Relaxed structures: PdCu4

A uniaxial stress strained PdCu4 along [001]. Positive strain is tensile. The atoms and the rest of the lattice relaxed, so that the only stress is the imposed one.

PdCu4 (I4/m), relaxed in LDA (VASP):
{"group": "I4/m", "cell": {"a": 5.677, "c": 3.623}, "sites": [["Cu", "8h", 0.0955, 0.6962, 0.5], ["Pd", "2a", 0, 0, 0]]}

PdCu4 (I4/m), relaxed in OFR2 (VASP):
{"group": "I4/m", "cell": {"a": 5.745, "c": 3.656}, "sites": [["Cu", "8h", 0.0958, 0.6961, 0.5], ["Pd", "2a", 0, 0, 0]]}

PdCu4 (I4/m), relaxed in r2SCAN+SOC (our DFT code):
{"group": "I4/m", "cell": {"a": 5.764, "c": 3.674}, "sites": [["Cu", "8h", 0.0956, 0.696, 0.5], ["Pd", "2a", 0, 0, 0]]}

PdCu4 (I4/m), relaxed in HSE06 (our DFT code):
{"group": "I4/m", "cell": {"a": 5.827, "c": 3.724}, "sites": [["Cu", "8h", 0.0963, 0.6971, 0.5], ["Pd", "2a", 0, 0, 0]]}

PdCu4 (I4/m), relaxed in HSE12s (our DFT code):
{"group": "I4/m", "cell": {"a": 5.843, "c": 3.741}, "sites": [["Cu", "8h", 0.0965, 0.6976, 0.5], ["Pd", "2a", 0, 0, 0]]}

PdCu4 (I4/m), relaxed in vdW-DF-C09 (SIESTA):
{"group": "I4/m", "cell": {"a": 5.739, "c": 3.656}, "sites": [["Cu", "8h", 0.096, 0.6963, 0.5], ["Pd", "2a", 0, 0, 0]]}

PdCu4 (I4/m), +0.75% uniaxial strain along [001], relaxed in r2SCAN (our DFT code):
{"group": "I4/m", "cell": {"a": 5.745, "c": 3.702}, "sites": [["Cu", "8h", 0.095, 0.6963, 0.5], ["Pd", "2a", 0, 0, 0]]}

PdCu4 (I4/m), +0.75% uniaxial strain along [001], relaxed in PBEsol (our DFT code):
{"group": "I4/m", "cell": {"a": 5.719, "c": 3.684}, "sites": [["Cu", "8h", 0.0952, 0.6966, 0.5], ["Pd", "2a", 0, 0, 0]]}

PdCu4 (I4/m), +0.75% uniaxial strain along [001], relaxed in OFR2 (VASP):
{"group": "I4/m", "cell": {"a": 5.727, "c": 3.683}, "sites": [["Cu", "8h", 0.0953, 0.6965, 0.5], ["Pd", "2a", 0, 0, 0]]}

PdCu4 (I4/m), +0.75% uniaxial strain along [001], relaxed in r2SCAN+SOC (our DFT code):
{"group": "I4/m", "cell": {"a": 5.745, "c": 3.701}, "sites": [["Cu", "8h", 0.095, 0.6963, 0.5], ["Pd", "2a", 0, 0, 0]]}

PdCu4 (I4/m), +0.75% uniaxial strain along [001], relaxed in HSE06 (our DFT code):
{"group": "I4/m", "cell": {"a": 5.809, "c": 3.752}, "sites": [["Cu", "8h", 0.0958, 0.6974, 0.5], ["Pd", "2a", 0, 0, 0]]}

PdCu4 (I4/m), +0.75% uniaxial strain along [001], relaxed in HSE12s (our DFT code):
{"group": "I4/m", "cell": {"a": 5.825, "c": 3.769}, "sites": [["Cu", "8h", 0.096, 0.6979, 0.5], ["Pd", "2a", 0, 0, 0]]}

PdCu4 (I4/m), +0.75% uniaxial strain along [001], relaxed in vdW-DF-C09 (SIESTA):
{"group": "I4/m", "cell": {"a": 5.719, "c": 3.683}, "sites": [["Cu", "8h", 0.0955, 0.6965, 0.5], ["Pd", "2a", 0, 0, 0]]}

PdCu4 (I4/m), +1.5% uniaxial strain along [001], relaxed in r2SCAN (our DFT code):
{"group": "I4/m", "cell": {"a": 5.728, "c": 3.729}, "sites": [["Cu", "8h", 0.0944, 0.6966, 0.5], ["Pd", "2a", 0, 0, 0]]}

PdCu4 (I4/m), +1.5% uniaxial strain along [001], relaxed in PBEsol (our DFT code):
{"group": "I4/m", "cell": {"a": 5.702, "c": 3.711}, "sites": [["Cu", "8h", 0.0946, 0.6969, 0.5], ["Pd", "2a", 0, 0, 0]]}

PdCu4 (I4/m), +1.5% uniaxial strain along [001], relaxed in OFR2 (VASP):
{"group": "I4/m", "cell": {"a": 5.71, "c": 3.711}, "sites": [["Cu", "8h", 0.0947, 0.6968, 0.5], ["Pd", "2a", 0, 0, 0]]}

PdCu4 (I4/m), +1.5% uniaxial strain along [001], relaxed in r2SCAN+SOC (our DFT code):
{"group": "I4/m", "cell": {"a": 5.728, "c": 3.729}, "sites": [["Cu", "8h", 0.0944, 0.6966, 0.5], ["Pd", "2a", 0, 0, 0]]}

PdCu4 (I4/m), +1.5% uniaxial strain along [001], relaxed in HSE06 (our DFT code):
{"group": "I4/m", "cell": {"a": 5.791, "c": 3.78}, "sites": [["Cu", "8h", 0.0953, 0.6977, 0.5], ["Pd", "2a", 0, 0, 0]]}

PdCu4 (I4/m), +1.5% uniaxial strain along [001], relaxed in HSE12s (our DFT code):
{"group": "I4/m", "cell": {"a": 5.808, "c": 3.797}, "sites": [["Cu", "8h", 0.0955, 0.6982, 0.5], ["Pd", "2a", 0, 0, 0]]}

PdCu4 (I4/m), +1.5% uniaxial strain along [001], relaxed in vdW-DF-C09 (SIESTA):
{"group": "I4/m", "cell": {"a": 5.701, "c": 3.711}, "sites": [["Cu", "8h", 0.0949, 0.6968, 0.5], ["Pd", "2a", 0, 0, 0]]}

PdCu4 (I4/m), +2.25% uniaxial strain along [001], relaxed in r2SCAN (our DFT code):
{"group": "I4/m", "cell": {"a": 5.711, "c": 3.757}, "sites": [["Cu", "8h", 0.0938, 0.6969, 0.5], ["Pd", "2a", 0, 0, 0]]}

PdCu4 (I4/m), +2.25% uniaxial strain along [001], relaxed in PBEsol (our DFT code):
{"group": "I4/m", "cell": {"a": 5.685, "c": 3.739}, "sites": [["Cu", "8h", 0.0941, 0.6972, 0.5], ["Pd", "2a", 0, 0, 0]]}

PdCu4 (I4/m), +2.25% uniaxial strain along [001], relaxed in LDA (VASP):
{"group": "I4/m", "cell": {"a": 5.624, "c": 3.705}, "sites": [["Cu", "8h", 0.0937, 0.6972, 0.5], ["Pd", "2a", 0, 0, 0]]}

PdCu4 (I4/m), +2.25% uniaxial strain along [001], relaxed in OFR2 (VASP):
{"group": "I4/m", "cell": {"a": 5.693, "c": 3.738}, "sites": [["Cu", "8h", 0.0941, 0.6972, 0.5], ["Pd", "2a", 0, 0, 0]]}

PdCu4 (I4/m), +2.25% uniaxial strain along [001], relaxed in r2SCAN+SOC (our DFT code):
{"group": "I4/m", "cell": {"a": 5.711, "c": 3.757}, "sites": [["Cu", "8h", 0.0938, 0.6969, 0.5], ["Pd", "2a", 0, 0, 0]]}

PdCu4 (I4/m), +2.25% uniaxial strain along [001], relaxed in HSE06 (our DFT code):
{"group": "I4/m", "cell": {"a": 5.775, "c": 3.808}, "sites": [["Cu", "8h", 0.0947, 0.698, 0.5], ["Pd", "2a", 0, 0, 0]]}

PdCu4 (I4/m), +2.25% uniaxial strain along [001], relaxed in HSE12s (our DFT code):
{"group": "I4/m", "cell": {"a": 5.792, "c": 3.825}, "sites": [["Cu", "8h", 0.095, 0.6985, 0.5], ["Pd", "2a", 0, 0, 0]]}

PdCu4 (I4/m), +2.25% uniaxial strain along [001], relaxed in vdW-DF-C09 (SIESTA):
{"group": "I4/m", "cell": {"a": 5.684, "c": 3.738}, "sites": [["Cu", "8h", 0.0943, 0.697, 0.5], ["Pd", "2a", 0, 0, 0]]}

PdCu4 (I4/m), +2.25% uniaxial strain along [001], other dimensions held, relaxed in r2SCAN (our DFT code):
{"group": "I4/m", "cell": {"a": 5.763, "c": 3.757}, "sites": [["Cu", "8h", 0.0944, 0.6967, 0.5], ["Pd", "2a", 0, 0, 0]]}

PdCu4 (I4/m), +2.25% uniaxial strain along [001], other dimensions held, relaxed in PBEsol (our DFT code):
{"group": "I4/m", "cell": {"a": 5.737, "c": 3.739}, "sites": [["Cu", "8h", 0.0947, 0.6971, 0.5], ["Pd", "2a", 0, 0, 0]]}

PdCu4 (I4/m), +2.25% uniaxial strain along [001], other dimensions held, relaxed in OFR2 (VASP):
{"group": "I4/m", "cell": {"a": 5.744, "c": 3.738}, "sites": [["Cu", "8h", 0.0944, 0.697, 0.5], ["Pd", "2a", 0, 0, 0]]}

PdCu4 (I4/m), +2.25% uniaxial strain along [001], other dimensions held, relaxed in r2SCAN+SOC (our DFT code):
{"group": "I4/m", "cell": {"a": 5.764, "c": 3.757}, "sites": [["Cu", "8h", 0.0944, 0.6967, 0.5], ["Pd", "2a", 0, 0, 0]]}

PdCu4 (I4/m), +2.25% uniaxial strain along [001], other dimensions held, relaxed in HSE06 (our DFT code):
{"group": "I4/m", "cell": {"a": 5.827, "c": 3.808}, "sites": [["Cu", "8h", 0.0954, 0.6979, 0.5], ["Pd", "2a", 0, 0, 0]]}

PdCu4 (I4/m), +2.25% uniaxial strain along [001], other dimensions held, relaxed in HSE12s (our DFT code):
{"group": "I4/m", "cell": {"a": 5.844, "c": 3.825}, "sites": [["Cu", "8h", 0.0957, 0.6984, 0.5], ["Pd", "2a", 0, 0, 0]]}

PdCu4 (I4/m), +2.25% uniaxial strain along [001], other dimensions held, relaxed in vdW-DF-C09 (SIESTA):
{"group": "I4/m", "cell": {"a": 5.739, "c": 3.738}, "sites": [["Cu", "8h", 0.0947, 0.697, 0.5], ["Pd", "2a", 0, 0, 0]]}
